Relaxed structures: WMoSe3Te

One point defect at a time was put into WMoSe3Te: Te-on-Se antisite (site 3 of 3); Te-on-Mo antisite; W vacancy. The perfect cell has 24 atoms. Its lattice was held, and the atoms relaxed.

WMoSe3Te (P3m1), relaxed in PBE+D3(BJ) (VASP):
{"group": "P3m1", "cell": {"a": 3.334, "c": 12.979}, "sites": [["Mo", "1b", "1/3", "2/3", 0.7464], ["Se", "1b", "1/3", "2/3", 0.3877], ["Se", "1c", "2/3", "1/3", 0.6186], ["Se", "1c", "2/3", "1/3", 0.8739], ["Te", "1b", "1/3", "2/3", 0.1132], ["W", "1c", "2/3", "1/3", 0.2603]]}

A neutral Te-on-Se antisite (site 3 of 3) in WMoSe3Te (P3m1), 24-atom cell, relaxed in PBE+D3(BJ) (VASP):
{"group": "P3m1", "cell": {"a": 6.667, "c": 12.979}, "sites": [["Mo", "1b", "1/3", "2/3", 0.2564], ["Mo", "3d", 0.3381, 0.1691, 0.2573], ["Se", "1a", 0, 0, 0.3821], ["Se", "1b", "1/3", "2/3", 0.6103], ["Se", "3d", 0.0015, 0.5008, 0.385], ["Se", "3d", 0.3328, 0.1664, 0.6108], ["Se", "3d", 0.5001, 0.0001, 0.1289], ["Te", "1a", 0, 0, 0.1141], ["Te", "1b", "1/3", "2/3", 0.8857], ["Te", "3d", 0.3352, 0.1676, 0.8846], ["W", "1a", 0, 0, 0.7386], ["W", "3d", 0.001, 0.5005, 0.7377]]}

A neutral Te-on-Mo antisite in WMoSe3Te (P3m1), 24-atom cell, relaxed in PBE+D3(BJ) (VASP):
24
Lattice="6.6672 0 0 -3.3336 5.774 0 0 0 12.9789" pbc="T T T"
Se 1.752 0.893 1.581
Se 4.904 0.913 1.603
Se -0.023 3.991 1.566
Se 3.313 3.846 1.688
Mo 3.315 1.89 3.309
Te 0.034 1.985 3.33
Mo -1.662 4.823 3.31
Mo 1.621 4.826 3.309
Se 3.313 3.845 4.93
Se 1.759 0.889 5.046
Se 4.897 0.91 5.021
Se -0.023 4 5.062
Se -0.017 1.927 7.959
Se 3.317 1.925 7.956
Se -1.684 4.814 7.959
Se 1.649 4.815 7.957
W 1.651 0.965 9.61
W 4.983 0.964 9.61
W 3.315 3.85 9.607
W -0.016 3.852 9.61
Te -0.017 1.927 11.521
Te 3.317 1.929 11.522
Te -1.687 4.812 11.518
Te 1.652 4.813 11.521

A neutral W vacancy in WMoSe3Te (P3m1), 24-atom cell, relaxed in PBE+D3(BJ) (VASP):
{"group": "P3m1", "cell": {"a": 6.667, "c": 12.979}, "sites": [["Mo", "1b", "1/3", "2/3", 0.2575], ["Mo", "3d", 0.3341, 0.1671, 0.256], ["Se", "1a", 0, 0, 0.1291], ["Se", "1a", 0, 0, 0.3826], ["Se", "1b", "1/3", "2/3", 0.6155], ["Se", "3d", 0.0019, 0.5009, 0.1286], ["Se", "3d", 0.313, 0.1565, 0.6125], ["Se", "3d", 0.5007, 0.0015, 0.3844], ["Te", "1b", "1/3", "2/3", 0.8691], ["Te", "3d", 0.3302, 0.1651, 0.8902], ["W", "3d", 0.5134, 0.0267, 0.7305]]}
